Crystal record: ZrVSe2Te2 (P3m1)

This crystal was modelled from HfTiSe2Te2 (P3m1; itself made from HfSeTe by substitution) by replacing Hf by Zr, then replacing Ti by V.

We optimised the atoms and lattice with plane-wave r2SCAN+rVV10 in our DFT code, keeping the symmetry. We then ran the hybrid HSE06 (our DFT code) on the result.

Computing times, on virtual CPUs of a shared AMD EPYC server
Method | k-points | One run
r2SCAN+rVV10 (our DFT code) | 11×11×3 | 83 s on 2 CPUs
r2SCAN+rVV10+SOC (VASP) | 11×11×3 | not given
rSCAN (VASP) | 11×11×3 | not given
HSE06 (our DFT code) | 9×9×3 | 1.8 min on 8 CPUs
HISS (our DFT code) | 6×6×2 | 1.9 min on 2 CPUs
PBEsol+DMFT (w2dynamics) | 10×10×4 | not given
One run is the wall time to compute the 6-atom cell from scratch, at fixed geometry with those k-points, plus any analysis of its bands, orbitals and charges, which differs between methods. DMFT's k-points and times are for primitive cells, which can have fewer atoms, and one run covers its bands and all the iterations of its loop.

A machine-learned potential finds that this structure, once disturbed, distorts and gains at least 8 meV per atom. r2SCAN+rVV10 tends to overstate a metal's moments. HSE06 tends to make a metal's bands too wide and its moments too large, so a GGA is often nearer to measurement. Bulk ZrVSe2Te2 was computed with parallel spins. At its relaxed geometry under rVV10, the lower of two antiparallel starts ends within 15 meV per magnetic atom, so the true order is left open.

data_ZrVSe2Te2
_symmetry_space_group_name_H-M 'P3m1'
_symmetry_Int_Tables_number 156
_cell_length_a 3.741
_cell_length_b 3.741
_cell_length_c 12.823
_cell_angle_alpha 90
_cell_angle_beta 90
_cell_angle_gamma 120
loop_
_atom_site_label
_atom_site_fract_x
_atom_site_fract_y
_atom_site_fract_z
V1 0 0 0.9855
Se1 0.3333 0.6667 0.3717
Se2 0.3333 0.6667 0.8853
Te1 0.6667 0.3333 0.1225
Te2 0.6667 0.3333 0.6427
Zr1 0 0 0.4922

Formation energy (eV/atom): r2SCAN+rVV10 gives −0.950
Spin moment per atom (μB): r2SCAN+rVV10 gives 0.20, HSE06 gives 0.22
Volume per atom (Å³): r2SCAN+rVV10 gives 25.90

It has no band gap in r2SCAN+rVV10, and the states at the Fermi level are mainly V d and Te p. It has none in HSE06 either. VdW-DF2 in the program VASP disagrees on the volume per atom, giving 29.42 Å³. LDA in the program VASP disagrees on the volume per atom, giving 22.93 Å³. Dynamical mean-field theory (PBEsol+DMFT in w2dynamics; U = 4.9 eV and J = 0.64 eV on V d; a static U of 3 eV on Se p and 2 eV on Te p) describes the paramagnet at 600 K. Such results depend on U and J, and some true Mott insulators stay metals. The paramagnet is a metal whose quasiparticles are damped, so its mass enhancement is rough. It has a mass enhancement of 2.5 and unscreened d moments of up to 1.5 μB.

At 0 K, r2SCAN+rVV10 finds no imaginary vibration at the zone centre.